Relaxed structures: Sc3AlN4

Films of Sc3AlN4 with (100) faces were cut to different thicknesses. Each has the bulk's composition, and bare surfaces. The in-plane lattice was held at the bulk's, and all atoms relaxed.

The (100) surface of Sc3AlN4 (I4/mmm), 4.4 Å film, relaxed in PBEsol (VASP):
16
Lattice="8.705 0 0 0 4.4103 0 0 0 15.2052" pbc="T T F"
N 4.353 0 6.384
Sc 4.353 2.205 6.429
Sc 2.105 0 6.507
Sc 6.6 0 6.507
N 2.028 2.205 6.55
N 6.677 2.205 6.55
N 0 0 6.717
Al 0 2.205 6.843
Al 4.353 0 8.362
N 4.353 2.205 8.488
N 2.325 0 8.655
N 6.38 0 8.655
Sc 2.247 2.205 8.698
Sc 6.458 2.205 8.698
Sc 0 0 8.777
N 0 2.205 8.821

The (100) surface of Sc3AlN4 (I4/mmm), 6.6 Å film, relaxed in PBEsol (VASP):
24
Lattice="8.705 0 0 0 4.4103 0 0 0 17.4103" pbc="T T F"
Sc 2.136 0 6.508
Sc 6.569 0 6.508
N 2.072 2.205 6.51
N 6.633 2.205 6.51
N 0 0 6.558
N 4.353 0 6.608
Sc 4.353 2.205 6.561
Al 0 2.205 6.713
Sc 0 0 8.705
N 2.232 0 8.705
Al 4.353 0 8.705
N 6.473 0 8.705
N 0 2.205 8.705
Sc 2.181 2.205 8.705
N 4.353 2.205 8.705
Sc 6.524 2.205 8.705
Al 0 2.205 10.697
N 4.353 0 10.802
Sc 4.353 2.205 10.849
N 0 0 10.852
Sc 2.136 0 10.903
Sc 6.569 0 10.903
N 2.072 2.205 10.901
N 6.633 2.205 10.901

The (100) surface of Sc3AlN4 (I4/mmm), 8.8 Å film, relaxed in PBEsol (VASP):
32
Lattice="8.705 0 0 0 4.4103 0 0 0 19.6155" pbc="T T F"
Sc 2.123 0 6.502
Sc 6.582 0 6.502
N 2.051 2.205 6.514
Sc 4.353 2.205 6.54
N 6.654 2.205 6.514
N 0 0 6.614
N 4.353 0 6.579
Al 0 2.205 6.755
Al 4.353 0 8.639
N 4.353 2.205 8.649
Sc 0 0 8.743
N 2.244 0 8.689
N 6.461 0 8.689
Sc 2.176 2.205 8.711
Sc 6.529 2.205 8.711
N 0 2.205 8.776
N 4.353 0 10.839
Sc 2.176 0 10.904
Sc 6.529 0 10.904
N 2.109 2.205 10.927
Sc 4.353 2.205 10.873
N 6.596 2.205 10.927
N 0 0 10.966
Al 0 2.205 10.976
Al 4.353 0 12.861
N 0 2.205 13.037
N 4.353 2.205 13.002
Sc 0 0 13.075
N 2.302 0 13.102
N 6.403 0 13.102
Sc 2.23 2.205 13.114
Sc 6.475 2.205 13.114

The (100) surface of Sc3AlN4 (I4/mmm), 11.0 Å film, relaxed in PBEsol (VASP):
40
Lattice="8.705 0 0 0 4.4103 0 0 0 21.8207" pbc="T T F"
Sc 2.124 0 6.5
Sc 6.581 0 6.5
N 2.056 2.205 6.513
Sc 4.353 2.205 6.543
N 6.649 2.205 6.513
N 0 0 6.6
N 4.353 0 6.577
Al 0 2.205 6.749
Al 4.353 0 8.637
Sc 0 0 8.74
N 2.255 0 8.687
N 6.45 0 8.687
Sc 2.184 2.205 8.707
N 4.353 2.205 8.671
Sc 6.521 2.205 8.707
N 0 2.205 8.772
N 0 0 10.91
Sc 2.194 0 10.91
N 4.353 0 10.91
Sc 6.511 0 10.91
Al 0 2.205 10.91
N 2.114 2.205 10.91
Sc 4.353 2.205 10.91
N 6.591 2.205 10.91
N 0 2.205 13.049
Sc 0 0 13.081
N 2.255 0 13.134
N 6.45 0 13.134
Sc 2.184 2.205 13.114
N 4.353 2.205 13.15
Sc 6.521 2.205 13.114
Al 4.353 0 13.184
Al 0 2.205 15.071
N 0 0 15.221
N 4.353 0 15.244
Sc 2.124 0 15.321
Sc 6.581 0 15.321
N 2.056 2.205 15.308
Sc 4.353 2.205 15.278
N 6.649 2.205 15.308
